BaSrZrMnO6 (Pmmm)

BaSrZrMnO6 was modelled from Sr2ZrVO6 (P4/mmm; itself made from SrVO3 by substitution) by replacing V by Mn, then replacing 50% of the Sr by Ba in an ordered pattern.

PBE: plane-wave DFT, gave the structure
PET-OMat-S: machine-learned potential, relaxed for itself
r2SCAN: meta-GGA DFT, at the PBE geometry

Computing times, on virtual CPUs of a shared Intel Xeon (Granite Rapids) server
Method | k-points | One run
PBE | 6×6×8 | 2.8 min on 1 CPU
r2SCAN | 6×6×8 | 2.6 min on 2 CPUs
HSE06 | 4×4×5 | 3.5 min on 4 CPUs
PET-OMat-S | n/a | under 1 s on 1 CPU
One run is the wall time to compute the 10-atom cell from scratch, at fixed geometry with those k-points, plus any analysis of its bands, orbitals and charges, which differs between methods.

The density of states is a broadened average over interpolated bands, and can be 20% or more from the value at the Fermi level itself. The formation energy's elemental references include antiferromagnetic fcc Mn. Bulk BaSrZrMnO6 was computed with parallel spins. At its relaxed geometry under PBE, the lower of two antiparallel starts ends about 50 meV per magnetic atom lower, so the moment, gap and stability given are not the ground state's.

The crystal is orthorhombic (Pmmm). Its primitive cell in POSCAR format:
BaSrZrMnO6
1.0
-5.6663 0 0
0 -5.6575 0
0 0 4.1124
O Mn Ba Sr Zr
6 1 1 1 1
Direct
0.758 0.7648 0.5
0.758 0.2352 0.5
0.5 0.5 0
0.242 0.2352 0.5
0.242 0.7648 0.5
0 0 0
0 0 0.5
0 0.5 0
0.5 0 0
0.5 0.5 0.5

Band gap (eV): PBE gives 0.00, r2SCAN gives 0.22
Formation energy (eV/atom): PBE gives −2.734
Spin moment per atom (μB): PBE gives 0.30, r2SCAN gives 0.30
Volume per atom (Å³): PBE gives 13.18, PET-OMat-S gives 13.46
Bulk modulus (GPa): PET-OMat-S gives 137
Density of states within 0.4 eV of E_F (states/eV per atom): PBE gives 0.10

It has no band gap in PBE, and the states at the Fermi level are mainly Mn d and O p.

At 0 K, PBE finds it unstable in this magnetic order.